W3VN4 (P3m1)

W3VN4 was derived from W3MoN4 (P3m1; itself made from WN by substitution) by replacing Mo by V.

How was it computed?
We optimised the atoms and lattice with plane-wave PBEsol in our DFT code, keeping the symmetry. We then ran the hybrid HSE06 (our DFT code) on the result. For comparison we relaxed it with the machine-learned potential PET-OMat-S.

Computing times, on virtual CPUs of a shared AMD EPYC server
Method | k-points | One run
PBEsol (our DFT code) | 14×14×3 | 60 s on 1 CPU
MGGAC (VASP) | 14×14×3 | not given
r2SCAN (VASP) | 14×14×3 | not given
HSE06 (our DFT code) | 11×11×3 | 92 s on 8 CPUs
PET-OMat-S | n/a | under 1 s on 1 CPU
PBEsol+DMFT (w2dynamics) | 20×20×4 | not given
One run is the wall time to compute the 8-atom cell from scratch, at fixed geometry with those k-points, plus any analysis of its bands, orbitals and charges, which differs between methods. DMFT's k-points and times are for primitive cells, which can have fewer atoms, and one run covers its bands and all the iterations of its loop.

HSE06 tends to make a metal's bands too wide and its moments too large, so a GGA is often nearer to measurement. The density of states is a broadened average over interpolated bands, and can be 20% or more from the value at the Fermi level itself. The spins were started parallel, and another order may lie lower.

Where are the atoms?
The crystal is trigonal (P3m1). Its primitive cell in JSON:
{"lattice_angstrom": [[2.9254, 0.0, 0.0], [-1.4627, 2.5335, 0.0], [0.0, 0.0, 12.1819]], "species": ["N", "N", "N", "N", "V", "W", "W", "W"], "fractional": [[0.3333, 0.6667, 0.0093], [0.6667, 0.3333, 0.268], [0.3333, 0.6667, 0.5299], [0.6667, 0.3333, 0.7483], [0.3333, 0.6667, 0.6819], [0.3333, 0.6667, 0.172], [0.6667, 0.3333, 0.4303], [0.6667, 0.3333, 0.9103]]}

What is known of its stability?
At 0 K, PBEsol finds no imaginary vibration at the zone centre.

What does the calculation predict?
Property | PBEsol | HSE06 | PET-OMat-S
Formation energy (eV/atom) | −0.406 | n/a | −0.339
Spin moment per atom (μB) | 0.02 | 0.13 | n/a
Volume per atom (Å³) | 11.29 | n/a | 11.64
Bulk modulus (GPa) | n/a | n/a | 280
Density of states at E_F (states/eV per atom) | 0.73 | 0.46 | n/a
Highest phonon at Γ (cm⁻¹) | 748 | n/a | 686

It has no band gap in PBEsol, and the states at the Fermi level are mainly W d and V d. It has none in HSE06 either. Dynamical mean-field theory (PBEsol+DMFT in w2dynamics; U = 5.8 eV and J = 0.64 eV on V d; a static U of 6 eV on N p) describes the paramagnet at 600 K. Such results depend on U and J, and some true Mott insulators stay metals. The paramagnet is a Fermi liquid. It has a mass enhancement of 1.2 and no large unscreened d moment.